Relaxed structures: PtAg

Films of PtAg with (11-20) faces were cut to different thicknesses. Each has the bulk's composition, and bare surfaces. Indices refer to the conventional cell of the ordered crystal (R-3m). On the cubic axes of the simpler crystal in which Ag and Pt aren't told apart, (11-20) is of the type {110}. The in-plane lattice was held at the bulk's, and all atoms relaxed.

The (11-20) surface of PtAg (R-3m), 5.6 Å film, relaxed in PBEsol (Quantum ESPRESSO):
8
Lattice="4.9422 0.001 0 -1.5601 4.5479 0 0 0 17.1637" pbc="T T F"
Ag -0.78 2.274 6.422
Pt 2.471 0 6.751
Pt 1.691 2.274 7.721
Ag 0 0 7.864
Ag -0.78 2.274 9.3
Pt 2.471 0 9.443
Pt 1.691 2.274 10.413
Ag 0 0 10.742

The (11-20) surface of PtAg (R-3m), 6.9 Å film, relaxed in PBEsol (Quantum ESPRESSO):
10
Lattice="4.9422 0.001 0 -1.5601 4.5479 0 0 0 18.5516" pbc="T T F"
Ag -0.78 2.274 6.445
Pt 2.471 0 6.701
Ag 0 0 7.812
Pt 1.691 2.274 7.861
Pt 2.471 0 9.276
Ag -0.78 2.274 9.276
Ag 0 0 10.74
Pt 1.691 2.274 10.69
Pt 2.471 0 11.851
Ag -0.78 2.274 12.107

The (11-20) surface of PtAg (R-3m), 8.3 Å film, relaxed in PBEsol (Quantum ESPRESSO):
12
Lattice="4.9422 0.001 0 -1.5601 4.5479 0 0 0 19.9395" pbc="T T F"
Ag -0.78 2.274 6.417
Pt 2.471 0 6.703
Ag 0 0 7.792
Pt 1.691 2.274 7.897
Pt 2.471 0 9.306
Ag -0.78 2.274 9.258
Pt 1.691 2.274 10.634
Ag 0 0 10.682
Pt 2.471 0 12.043
Ag -0.78 2.274 12.147
Pt 1.691 2.274 13.237
Ag 0 0 13.523

The (11-20) surface of PtAg (R-3m), 9.7 Å film, relaxed in PBEsol (Quantum ESPRESSO):
14
Lattice="4.9422 0.001 0 -1.5601 4.5479 0 0 0 21.3274" pbc="T T F"
Ag -0.78 2.274 6.422
Pt 2.471 0 6.71
Ag 0 0 7.789
Pt 1.691 2.274 7.893
Ag -0.78 2.274 9.244
Pt 2.471 0 9.334
Ag 0 0 10.664
Pt 1.691 2.274 10.664
Pt 2.471 0 11.994
Ag -0.78 2.274 12.083
Pt 1.691 2.274 13.435
Ag 0 0 13.538
Pt 2.471 0 14.617
Ag -0.78 2.274 14.905
